Relaxed structures: BaZnOS

In BaZnOS, a fraction x of the Ba atoms was replaced by Ca. Every composition used one cell of 12 atoms with 3 of these sites, and the atoms and the lattice relaxed.

BaZnOS (P3m1), relaxed in optPBE-vdW (VASP):
{"group": "P3m1", "cell": {"a": 4.064, "c": 6.165}, "sites": [["Ba", "1a", 0, 0, 0.9989], ["O", "1b", "1/3", "2/3", 0.8453], ["S", "1c", "2/3", "1/3", 0.3956], ["Zn", "1b", "1/3", "2/3", 0.533]]}

BaZnOS (P3m1), relaxed in r2SCAN+D3(BJ)-ATM (our DFT code):
{"group": "P3m1", "cell": {"a": 4.009, "c": 6.09}, "sites": [["Ba", "1a", 0, 0, 0.0015], ["O", "1b", "1/3", "2/3", 0.1578], ["S", "1c", "2/3", "1/3", 0.6001], ["Zn", "1b", "1/3", "2/3", 0.4678]]}

BaZnOS (P3m1), relaxed in LC-ωPBE (our DFT code):
{"group": "P3m1", "cell": {"a": 3.995, "c": 6.094}, "sites": [["Ba", "1a", 0, 0, 0.0001], ["O", "1b", "1/3", "2/3", 0.1593], ["S", "1c", "2/3", "1/3", 0.5999], ["Zn", "1b", "1/3", "2/3", 0.4679]]}

Ba2CaZn3O3S3 (R3), relaxed in PBEsol (our DFT code):
{"group": "R3", "cell": {"a": 6.751, "c": 17.622}, "sites": [["Ba", "3a", 0, 0, 0.3262], ["Ba", "3a", 0, 0, 0.6647], ["Ca", "3a", 0, 0, 0.004], ["O", "9b", 0.0374, 0.3666, 0.6183], ["S", "9b", 0.0047, 0.6582, 0.7967], ["Zn", "9b", 0.0198, 0.3493, 0.511]]}

Ba2CaZn3O3S3 (R3), relaxed in optPBE-vdW (VASP):
{"group": "R3", "cell": {"a": 6.878, "c": 17.985}, "sites": [["Ba", "3a", 0, 0, 0.3266], ["Ba", "3a", 0, 0, 0.6642], ["Ca", "3a", 0, 0, 0.0039], ["O", "9b", 0.0371, 0.3668, 0.6186], ["S", "9b", 0.005, 0.6586, 0.7959], ["Zn", "9b", 0.0214, 0.351, 0.5115]]}

Ba2CaZn3O3S3 (R3), relaxed in r2SCAN+D3(BJ)-ATM (our DFT code):
{"group": "R3", "cell": {"a": 6.789, "c": 17.672}, "sites": [["Ba", "3a", 0, 0, 0.3368], ["Ba", "3a", 0, 0, 0.6749], ["Ca", "3a", 0, 0, 0.9946], ["O", "9b", 0.004, 0.2977, 0.0487], ["S", "9b", 0.0137, 0.6757, 0.5362], ["Zn", "9b", 0.0039, 0.3146, 0.1554]]}

Ba2CaZn3O3S3 (R3), relaxed in LC-ωPBE (our DFT code):
{"group": "R3", "cell": {"a": 6.773, "c": 17.724}, "sites": [["Ba", "3a", 0, 0, 0.3267], ["Ba", "3a", 0, 0, 0.6643], ["Ca", "3a", 0, 0, 0.0039], ["O", "9b", 0.0369, 0.3665, 0.6173], ["S", "9b", 0.0045, 0.6588, 0.7975], ["Zn", "9b", 0.0202, 0.3501, 0.5111]]}

BaCa2Zn3O3S3 (R3), relaxed in PBEsol (our DFT code):
{"group": "R3", "cell": {"a": 6.572, "c": 17.317}, "sites": [["Ba", "3a", 0, 0, 0.9895], ["Ca", "3a", 0, 0, 0.3375], ["Ca", "3a", 0, 0, 0.6687], ["O", "9b", 0.0022, 0.3746, 0.9543], ["S", "9b", 0.0136, 0.6697, 0.4598], ["Zn", "9b", 0.0025, 0.3527, 0.845]]}

BaCa2Zn3O3S3 (R3), relaxed in r2SCAN (our DFT code):
{"group": "R3", "cell": {"a": 6.621, "c": 17.463}, "sites": [["Ba", "3a", 0, 0, 0.0117], ["Ca", "3a", 0, 0, 0.3309], ["Ca", "3a", 0, 0, 0.6624], ["O", "9b", 0.0428, 0.3353, 0.3796], ["S", "9b", 0.0031, 0.6805, 0.2064], ["Zn", "9b", 0.0208, 0.3355, 0.488]]}

BaCa2Zn3O3S3 (R3), relaxed in LC-ωPBE (our DFT code):
{"group": "R3", "cell": {"a": 6.593, "c": 17.408}, "sites": [["Ba", "3a", 0, 0, 0.9894], ["Ca", "3a", 0, 0, 0.3374], ["Ca", "3a", 0, 0, 0.6692], ["O", "9b", 0.0018, 0.3741, 0.9532], ["S", "9b", 0.0129, 0.6695, 0.4607], ["Zn", "9b", 0.0019, 0.3526, 0.8449]]}

CaZnOS (P3m1), relaxed in HSE06 (our DFT code):
{"group": "P3m1", "cell": {"a": 3.724, "c": 5.804}, "sites": [["Ca", "1a", 0, 0, 0.0011], ["O", "1b", "1/3", "2/3", 0.8663], ["S", "1c", "2/3", "1/3", 0.3669], ["Zn", "1b", "1/3", "2/3", 0.5385]]}

CaZnOS (P3m1), relaxed in PBEsol (our DFT code):
{"group": "P3m1", "cell": {"a": 3.694, "c": 5.722}, "sites": [["Ca", "1a", 0, 0, 0.0013], ["O", "1b", "1/3", "2/3", 0.8681], ["S", "1c", "2/3", "1/3", 0.3668], ["Zn", "1b", "1/3", "2/3", 0.5365]]}

CaZnOS (P3m1), relaxed in r2SCAN (our DFT code):
{"group": "P3m1", "cell": {"a": 3.718, "c": 5.763}, "sites": [["Ca", "1a", 0, 0, 0.0014], ["O", "1b", "1/3", "2/3", 0.8664], ["S", "1c", "2/3", "1/3", 0.3677], ["Zn", "1b", "1/3", "2/3", 0.5372]]}

CaZnOS (P3m1), relaxed in r2SCAN+D3(BJ)-ATM (our DFT code):
{"group": "P3m1", "cell": {"a": 3.704, "c": 5.737}, "sites": [["Ca", "1a", 0, 0, 0.0021], ["O", "1b", "1/3", "2/3", 0.8669], ["S", "1c", "2/3", "1/3", 0.367], ["Zn", "1b", "1/3", "2/3", 0.5368]]}

CaZnOS (P3m1), relaxed in LC-ωPBE (our DFT code):
{"group": "P3m1", "cell": {"a": 3.705, "c": 5.751}, "sites": [["Ca", "1a", 0, 0, 0.0022], ["O", "1b", "1/3", "2/3", 0.8647], ["S", "1c", "2/3", "1/3", 0.3697], ["Zn", "1b", "1/3", "2/3", 0.5362]]}
